Computed properties of Mg4Pt4Zn3In (P-43m)

This crystal was modelled from MgPtIn (F-43m) by replacing 75% of the In by Zn in an ordered pattern.

r2SCAN: meta-GGA DFT, gave the structure
PBEsol: plane-wave DFT, relaxed for itself
SevenNet-l3i5: machine-learned potential, relaxed for itself

Computing times, on virtual CPUs of a shared AMD EPYC server
Method | k-points | One run
r2SCAN | 5×5×5 | 40 s on 1 CPU
PBEsol | 5×5×5 | 25 s on 1 CPU
r2SCAN+D3(BJ)-ATM | 5×5×5 | 25 s on 1 CPU
HISS | 5×5×5 | 76 s on 6 CPUs
HSE06 | 5×5×5 | 98 s on 6 CPUs
SevenNet-l3i5 | n/a | under 1 s on 1 CPU
One run is the wall time to compute the 12-atom cell from scratch, at fixed geometry with those k-points, plus any analysis of its bands, orbitals and charges, which differs between methods.

r2SCAN: This metal's shear constants change too much with the k-mesh or smearing to give. The density of states is a broadened average over interpolated bands, and can be 20% or more from the value at the Fermi level itself.

The crystal is cubic (P-43m). Its primitive cell in extended XYZ format, in Å:
12
Lattice="-6.1227 0 0 0 0 -6.1227 0 -6.1227 0" pbc="T T T"
Mg 0 0 0
Mg 0 -3.061 -3.061
Mg -3.061 -3.061 0
Mg -3.061 0 -3.061
Zn -3.061 -3.061 -3.061
Zn -3.061 0 0
Zn 0 0 -3.061
In 0 -3.061 0
Pt -1.563 -1.498 -1.563
Pt -1.563 -4.624 -4.56
Pt -4.56 -4.624 -1.563
Pt -4.56 -1.498 -4.56

Property | r2SCAN | PBEsol | SevenNet-l3i5
Formation energy (eV/atom) | −0.561 | −0.452 | −0.539
Volume per atom (Å³) | 19.13 | 18.96 | 19.74
Bulk modulus (GPa) | 93 | 92 | 86
Density of states within 0.4 eV of E_F (states/eV per atom) | 0.36 | 0.38 | n/a

It has no band gap in r2SCAN. It has none in HISS or HSE06 either. With 6×6×6 k-points in place of 5×5×5, r2SCAN gives a density of states within 0.4 eV of E_F of 0.33 states/eV per atom.

At 0 K, SevenNet-l3i5 finds no imaginary vibration at the zone centre.